Trigonal HfNb3Ti2N6 from first principles

This crystal was derived from HfNb3V2N6 (P3m1; itself made from NbN by substitution) by replacing V by Ti.

The DFT code relaxed the cell in r2SCAN, with the DFT code's soft PAW datasets, plane waves to 500 eV, Gaussian smearing of 0.1 eV. A copy was also relaxed with the hybrid HSE06.

Computing times, on virtual CPUs of a shared AMD EPYC server
Method | k-points | One run
r2SCAN | 13×13×2 | 80 s on 1 CPU
r2SCAN+SOC | 13×13×2 | 92 s on 2 CPUs
HSE06 | 12×12×2 | 76 s on 6 CPUs
One run is the wall time to compute the 12-atom cell from scratch, at fixed geometry with those k-points, plus any analysis of its bands, orbitals and charges, which differs between methods.

The resistivity is only the part that phonons cause in a perfect, ordered crystal, by the Boltzmann equation with harmonic phonons and no thermal expansion. In tests, half of 74 compounds measured 1.1 to 2 times r2SCAN's value, or 1.2 to 2.1 times PBEsol's, in part from their defects. A quarter measured more, carbides often several times as much, and a few about a third less than was computed. Spin-orbit coupling is left out, and can matter with Hf: in tests with Ta, W, Re, Ir and Pt, leaving it out put the resistivity 4 to 36% low. The mean over directions is the inverse of the mean conductivity, and is near a polycrystal's value. HSE06 tends to make a metal's bands too wide and its moments too large, so a GGA is often nearer to measurement.

The crystal is trigonal (P3m1). Its primitive cell in POSCAR format:
HfNb3Ti2N6
1.0
2.988 0 0
-1.494 2.5877 0
0 0 16.2021
N Ti Nb Hf
6 2 3 1
Direct
0 0 0.1672
0 0 0.9996
0 0 0.4993
0 0 0.3262
0 0 0.8384
0 0 0.669
0.6667 0.3333 0.2495
0.6667 0.3333 0.9195
0.3333 0.6667 0.0831
0.6667 0.3333 0.583
0.3333 0.6667 0.7555
0.3333 0.6667 0.4097

At 0 K, r2SCAN finds no imaginary vibration in a supercell of 600 atoms.

Property | r2SCAN | HSE06
Formation energy (eV/atom) | −1.559 | −1.478
Volume per atom (Å³) | 10.44 | 10.27
Resistivity from phonons at 300 K (mean over directions), in μΩ cm | 106.7 | n/a

It has no band gap in r2SCAN, and the states at the Fermi level are mainly Ti d and Nb d. It has none in HSE06 either. PBEsol in a DFT program disagrees on the resistivity from phonons at 300 K (mean over directions), giving 61.6 μΩ cm.